Magnetic moments of Y4Co9Si5 (R-3m)

The starting structure is that of Y4Rh9Si5 (R-3m), with Rh replaced by Co.

VASP relaxed the atoms and the lattice in PBE, with PBE PAW potentials (Si, Co, Y_sv), a 520 eV cutoff, Gaussian smearing of 0.1 eV and 6×6×6 k-points along the computed cell's own vectors. The spins are collinear and spin–orbit coupling is left out, so no moment has an orbital part. An atom's moment is the part within a sphere round it, so the atoms' moments needn't add up to the cell's.

Computing times, on virtual CPUs of a shared server
Method | k-points | Work | Runs | Total CPU time
PBE (VASP) | 6×6×6 | 1 cell of 18 atoms, relaxed | 4 | 5.6 h
A total includes any relaxation, mostly from another method's geometry, and further runs for band edges, spin states, other properties or references, whose cells and meshes can differ.

The PBE formation energy is against the pure elements, each relaxed by the same method, and has no fitted corrections. In a test on known compounds, such values lay typically 0.05 eV per atom from measured enthalpies, and over 0.18 in one case of ten. It doesn't show whether the crystal is stable against other compounds.

The crystal is trigonal (R-3m). Its 18-atom cell in POSCAR format:
Y4Co9Si5
1.0
2.5935 4.4921 0
-2.5935 4.4921 0
0 -2.9948 10.9432
Si Co Y
5 9 4
Direct
0.7211 0.7211 0.1634
0.5 0.5 0.5
0.6124 0.6124 0.8373
0.2789 0.2789 0.8366
0.3876 0.3876 0.1627
0.8919 0.3922 0.6763
0.6078 0.6078 0.3237
0.5 0 0
0.6078 0.1081 0.3237
0 0.5 0
0.3922 0.3922 0.6763
0.5 0.5 0
0.1081 0.6078 0.3237
0.3922 0.8919 0.6763
0.0503 0.0503 0.1509
0.1477 0.1477 0.443
0.8523 0.8523 0.557
0.9497 0.9497 0.8491

Spin moments in μB, in the same order of atoms:
PBE: 0.00 0.00 0.00 0.00 0.00 0.00 0.00 0.00 0.00 0.00 0.00 0.00 0.00 0.00 0.00 0.00 0.00 0.00

Net spin moment of the 18-atom cell: PBE gives 0.00 μB
Formation energy: PBE gives −0.639 eV/atom
Volume: PBE gives 14.17 Å³ per atom

In PBE the state given has no atom with a moment of 0.1 μB or more, and no gap or one of under 0.1 eV. Its spins started with sizes of 2.5 μB on Co. The crystal was first relaxed from a start with parallel spins, and two other patterns of signs were then tried at that geometry. Both ended with much the same moments as the first. An order that wasn't tried may lie lower. The relaxation kept the symmetry of the atoms and their starting spins. Any distortions of under 0.02 Å were then averaged out.